Relaxed structures: Sc4Al3N7

The amount of C in Sc4Al3N7 was varied, by putting it in place of one N atom (next to 6 Al) in cells of 28 and 14 atoms. In each cell the atoms and the lattice relaxed.

C substituting for N (next to 6 Al) in Sc4Al3N7 (Immm), 7.14% C, spin-polarized, relaxed in PBEsol (VASP):
{"group": "C2/m", "cell": {"a": 5.336, "b": 21.248, "c": 5.336, "beta": 110.57}, "sites": [["Al", "4i", 0.2466, 0, 0.7534], ["Al", "8j", 0.2492, 0.0669, 0.2492], ["C", "2d", 0, 0.5, 0.5], ["N", "2a", 0, 0, 0], ["N", "4g", 0, 0.1343, 0], ["N", "4g", 0, 0.2871, 0], ["N", "4g", 0, 0.4358, 0], ["N", "4h", 0, 0.0642, 0.5], ["N", "4h", 0, 0.2129, 0.5], ["N", "4h", 0, 0.3634, 0.5], ["Sc", "8j", 0.2496, 0.3631, 0.2505], ["Sc", "8j", 0.25, 0.2119, 0.2501]]}

C substituting for N (next to 6 Al) in Sc4Al3N7 (Immm), 14.3% C, spin-polarized, relaxed in PBEsol (VASP):
14
Lattice="0 -3.0239 0 -4.403 0 0 2.2015 1.5119 -10.7396" pbc="T T T"
N 0 -1.512 -9.34
Al -2.202 -1.512 -9.229
N -2.202 0 -7.796
Sc 0 0 -7.785
Sc -2.202 -1.512 -6.174
N 0 -1.512 -6.165
N -2.202 0 -4.575
Sc 0 0 -4.566
Sc -2.202 -1.512 -2.954
N 0 -1.512 -2.944
Al 0 0 -1.511
N -2.202 0 -1.4
Al -2.202 -1.512 0
C 0 -1.512 0
